Computed properties of MnCo2InN (P4/mmm)

The starting structure is a calculated one from the Alexandria database (agm001624722).

We optimised the atoms and lattice with plane-wave PBEsol in VASP, keeping the symmetry. We then ran the hybrid HSE06 (VASP) on the result.

Computing times, on virtual CPUs of a shared Intel Xeon server
Method | k-points | One run
PBEsol (VASP) | 10×10×10 | not given
mBEEF (VASP) | 10×10×10 | not given
r2SCAN (VASP) | 10×10×10 | not given
HSE06 (VASP) | 6×6×6 | not given
PBEsol+DMFT (w2dynamics) | 16×16×16 | 14 min on 8 CPUs
One run is the wall time to compute the 5-atom cell from scratch, at fixed geometry with those k-points, plus any analysis of its bands, orbitals and charges, which differs between methods. DMFT's k-points and times are for primitive cells, which can have fewer atoms, and one run covers its bands and all the iterations of its loop.

The formation energy's elemental references include antiferromagnetic fcc Mn. The anisotropy is the energy with the spins across an axis, as a mean over such directions, less that with them along it. Here that axis is the crystal's main axis of symmetry. It is the spin-orbit part alone, with no dipolar or shape energy, for a perfectly ordered crystal at 0 K, from the magnetic force theorem on a finer k-mesh than the one listed (in the first method, 17×17×17). In tests on 17 metals, PBEsol gave the measured sign for 16, but came within a factor of two for only 10. Bulk MnCo2InN was computed with parallel spins. At its relaxed geometry under PBEsol, one antiparallel start ends about 15 meV per magnetic atom higher, and no other order was tried.

The crystal is tetragonal (P4/mmm). Its primitive cell in POSCAR format:
MnCo2InN
1.0
0 3.8343 0
0 0 3.8343
3.8 0 0
N Mn Co In
1 1 2 1
Direct
0 0 0.5
0 0 0
0 0.5 0.5
0.5 0 0.5
0.5 0.5 0

At 0 K, PBEsol finds no imaginary vibration at the zone centre.

Formation energy (eV/atom): PBEsol gives −0.180
Spin moment per atom (μB): PBEsol gives 0.71, HSE06 gives 1.16
Volume per atom (Å³): PBEsol gives 11.17
Magnetocrystalline anisotropy (positive for an easy axis), in meV/atom: PBEsol gives −0.052

It has no band gap in PBEsol, and the states at the Fermi level are mainly Co d and Mn d. In GPAW, PBEsol gives a formation energy of −0.138 eV/atom. LDA in the program GPAW disagrees on the spin moment per atom, giving 0.28 μB. Dynamical mean-field theory (PBEsol+DMFT in w2dynamics; U = 8.1 eV and J = 0.88 eV on Co d; U = 6.8 eV and J = 0.76 eV on Mn d; a static U of 6 eV on N p) describes the paramagnet at 600 K. Such results depend on U and J, and some true Mott insulators stay metals. The paramagnet is a bad metal, in which d electrons of Mn scatter too strongly to form quasiparticles, so it has no mass enhancement. It has unscreened d moments of up to 2.7 μB.